Crystal record: Ru4SbP (P4mm)

This crystal was built from Ru4AsP (P4mm; itself made from Fe2As by substitution) by replacing As by Sb.

We optimised the atoms and lattice with plane-wave r2SCAN in VASP, keeping the symmetry. We then ran rev-vdW-DF2 (VASP) on the result. For comparison we relaxed it with PBEsol (Quantum ESPRESSO) and the machine-learned potential PET-OMat-S.

Computing times, on virtual CPUs of a shared Intel Xeon server
Method | k-points | One run
r2SCAN (VASP) | 11×11×7 | not given
PBEsol (Quantum ESPRESSO) | 11×11×7 | 2.7 min on 8 CPUs
rev-vdW-DF2 (VASP) | 11×11×7 | not given
PET-OMat-S | n/a | under 1 s on 1 CPU
One run is the wall time to compute the 6-atom cell from scratch, at fixed geometry with those k-points, plus any analysis of its bands, orbitals and charges, which differs between methods.

A machine-learned potential finds that this structure, once disturbed, distorts and gains at least 19 meV per atom. The formation energy's elemental references include orthorhombic P. The density of states is a broadened average over interpolated bands, and can be 20% or more from the value at the Fermi level itself.

data_Ru4SbP
_symmetry_space_group_name_H-M 'P4mm'
_symmetry_Int_Tables_number 99
_cell_length_a 3.853
_cell_length_b 3.853
_cell_length_c 6.166
_cell_angle_alpha 90
_cell_angle_beta 90
_cell_angle_gamma 90
loop_
_atom_site_label
_atom_site_fract_x
_atom_site_fract_y
_atom_site_fract_z
P1 0 0 0.7483
Sb1 0.5 0.5 0.2659
Ru1 0 0 0.3825
Ru2 0.5 0.5 0.6715
Ru3 0 0.5 0.9659

Formation energy (eV/atom): r2SCAN gives −0.011, PBEsol gives 0.008, PET-OMat-S gives 0.018
Volume per atom (Å³): r2SCAN gives 15.26, PBEsol gives 15.00, PET-OMat-S gives 15.53
Bulk modulus (GPa): PET-OMat-S gives 191
Density of states at E_F (states/eV per atom): r2SCAN gives 0.81, PBEsol gives 0.93, rev-vdW-DF2 gives 0.94

It has no band gap in r2SCAN, and the states at the Fermi level are mainly Ru d.

At 0 K, PET-OMat-S finds it unstable, with imaginary vibration in a supercell of 48 atoms (down to 54i cm⁻¹).